Relaxed structures: SnSSe

In SnSSe, every Sn atom was replaced by Ti, Ge or Hf. Each began in the structure of SnSSe, and the atoms and the lattice relaxed within its symmetry.

SnSSe (Pmn21), relaxed in r2SCAN+D3(BJ) (our DFT code):
{"group": "Pmn2_1", "cell": {"a": 3.746, "b": 6.471, "c": 12.234}, "sites": [["S", "2a", 0, 0.0886, 0.6177], ["S", "2a", 0, 0.7455, 0.8823], ["Se", "2a", 0, 0.411, 0.1303], ["Se", "2a", 0, 0.7554, 0.3694], ["Sn", "2a", 0, 0.0748, 0.0001], ["Sn", "2a", 0, 0.4186, 0.4999]]}

SnSSe (Pmn21), relaxed in rVV10 (our DFT code):
{"group": "Pmn2_1", "cell": {"a": 3.838, "b": 6.627, "c": 11.983}, "sites": [["S", "2a", 0, 0.0874, 0.6224], ["S", "2a", 0, 0.7467, 0.8775], ["Se", "2a", 0, 0.4116, 0.1365], ["Se", "2a", 0, 0.7539, 0.3629], ["Sn", "2a", 0, 0.0756, 0.9998], ["Sn", "2a", 0, 0.4173, 0.5005]]}

SnSSe (Pmn21), relaxed in rev-vdW-DF2 (CP2K):
{"group": "Pmn2_1", "cell": {"a": 3.837, "b": 6.624, "c": 11.918}, "sites": [["S", "2a", 0, 0.0883, 0.6237], ["S", "2a", 0, 0.7457, 0.8762], ["Se", "2a", 0, 0.4108, 0.137], ["Se", "2a", 0, 0.7554, 0.3624], ["Sn", "2a", 0, 0.0751, 0.9998], ["Sn", "2a", 0, 0.419, 0.5006]]}

TiSSe (Pmn21), relaxed in r2SCAN+D3(BJ) (our DFT code):
{"group": "Pmn2_1", "cell": {"a": 3.464, "b": 6.0, "c": 12.036}, "sites": [["S", "2a", 0, 0.0955, 0.6146], ["S", "2a", 0, 0.733, 0.8854], ["Se", "2a", 0, 0.3993, 0.1287], ["Se", "2a", 0, 0.7628, 0.3708], ["Ti", "2a", 0, 0.0618, 0.0009], ["Ti", "2a", 0, 0.4245, 0.4993]]}

TiSSe (Pmn21), relaxed in rVV10 (our DFT code):
{"group": "Pmn2_1", "cell": {"a": 3.503, "b": 6.064, "c": 12.107}, "sites": [["S", "2a", 0, 0.0956, 0.6155], ["S", "2a", 0, 0.7326, 0.8845], ["Se", "2a", 0, 0.3991, 0.1306], ["Se", "2a", 0, 0.7631, 0.3689], ["Ti", "2a", 0, 0.061, 0.0017], ["Ti", "2a", 0, 0.4243, 0.4987]]}

TiSSe (Pmn21), relaxed in rev-vdW-DF2 (CP2K):
{"group": "Pmn2_1", "cell": {"a": 3.463, "b": 5.988, "c": 12.116}, "sites": [["S", "2a", 0, 0.101, 0.6155], ["S", "2a", 0, 0.7273, 0.8845], ["Se", "2a", 0, 0.3938, 0.1307], ["Se", "2a", 0, 0.7686, 0.3688], ["Ti", "2a", 0, 0.0558, 0.0012], ["Ti", "2a", 0, 0.4298, 0.4991]]}

GeSSe (Pmn21), relaxed in rVV10 (our DFT code):
{"group": "Pmn2_1", "cell": {"a": 3.589, "b": 6.224, "c": 11.828}, "sites": [["Ge", "2a", 0, 0.0768, 0.0007], ["Ge", "2a", 0, 0.4108, 0.4995], ["S", "2a", 0, 0.0871, 0.618], ["S", "2a", 0, 0.7542, 0.8817], ["Se", "2a", 0, 0.4153, 0.1316], ["Se", "2a", 0, 0.7502, 0.3681]]}

GeSSe (Pmn21), relaxed in rev-vdW-DF2 (CP2K):
{"group": "Pmn2_1", "cell": {"a": 3.568, "b": 6.178, "c": 11.784}, "sites": [["Ge", "2a", 0, 0.0748, 0.0005], ["Ge", "2a", 0, 0.4146, 0.4997], ["S", "2a", 0, 0.0893, 0.6186], ["S", "2a", 0, 0.7508, 0.8812], ["Se", "2a", 0, 0.4132, 0.1315], ["Se", "2a", 0, 0.7539, 0.3682]]}

HfSSe (Pmn21), relaxed in r2SCAN+D3(BJ) (our DFT code):
{"group": "Pmn2_1", "cell": {"a": 3.693, "b": 6.386, "c": 12.293}, "sites": [["Hf", "2a", 0, 0.0682, 0.0006], ["Hf", "2a", 0, 0.4226, 0.4994], ["S", "2a", 0, 0.0921, 0.6145], ["S", "2a", 0, 0.738, 0.8855], ["Se", "2a", 0, 0.4047, 0.1287], ["Se", "2a", 0, 0.7596, 0.371]]}

HfSSe (Pmn21), relaxed in rVV10 (our DFT code):
{"group": "Pmn2_1", "cell": {"a": 3.735, "b": 6.455, "c": 12.26}, "sites": [["Hf", "2a", 0, 0.0659, 0.0009], ["Hf", "2a", 0, 0.4248, 0.4991], ["S", "2a", 0, 0.0941, 0.6162], ["S", "2a", 0, 0.7356, 0.8838], ["Se", "2a", 0, 0.4024, 0.1316], ["Se", "2a", 0, 0.7619, 0.3681]]}

HfSSe (Pmn21), relaxed in rev-vdW-DF2 (CP2K):
{"group": "Pmn2_1", "cell": {"a": 3.686, "b": 6.365, "c": 12.257}, "sites": [["Hf", "2a", 0, 0.06, 0.0008], ["Hf", "2a", 0, 0.4311, 0.4992], ["S", "2a", 0, 0.1003, 0.616], ["S", "2a", 0, 0.7297, 0.8839], ["Se", "2a", 0, 0.3966, 0.1315], ["Se", "2a", 0, 0.7683, 0.3682]]}

TiSSe (Pmn21), held on the lattice of SnSSe, relaxed in r2SCAN+D3(BJ) (our DFT code):
{"group": "Pmn2_1", "cell": {"a": 3.747, "b": 6.47, "c": 12.237}, "sites": [["S", "2a", 0, 0.0835, 0.6041], ["S", "2a", 0, 0.7391, 0.8957], ["Se", "2a", 0, 0.4091, 0.117], ["Se", "2a", 0, 0.7531, 0.3831], ["Ti", "2a", 0, 0.0599, 0.989], ["Ti", "2a", 0, 0.4043, 0.5109]]}

TiSSe (Pmn21), held on the lattice of SnSSe, relaxed in rVV10 (our DFT code):
{"group": "Pmn2_1", "cell": {"a": 3.84, "b": 6.624, "c": 11.993}, "sites": [["S", "2a", 0, 0.0765, 0.6063], ["S", "2a", 0, 0.745, 0.892], ["Se", "2a", 0, 0.4218, 0.1197], ["Se", "2a", 0, 0.7486, 0.3822], ["Ti", "2a", 0, 0.0576, 0.9834], ["Ti", "2a", 0, 0.3932, 0.5161]]}

TiSSe (Pmn21), held on the lattice of SnSSe, relaxed in rev-vdW-DF2 (CP2K):
{"group": "Pmn2_1", "cell": {"a": 3.839, "b": 6.621, "c": 11.929}, "sites": [["S", "2a", 0, 0.0834, 0.6063], ["S", "2a", 0, 0.7389, 0.8928], ["Se", "2a", 0, 0.4149, 0.118], ["Se", "2a", 0, 0.7568, 0.383], ["Ti", "2a", 0, 0.0516, 0.9842], ["Ti", "2a", 0, 0.3979, 0.5153]]}
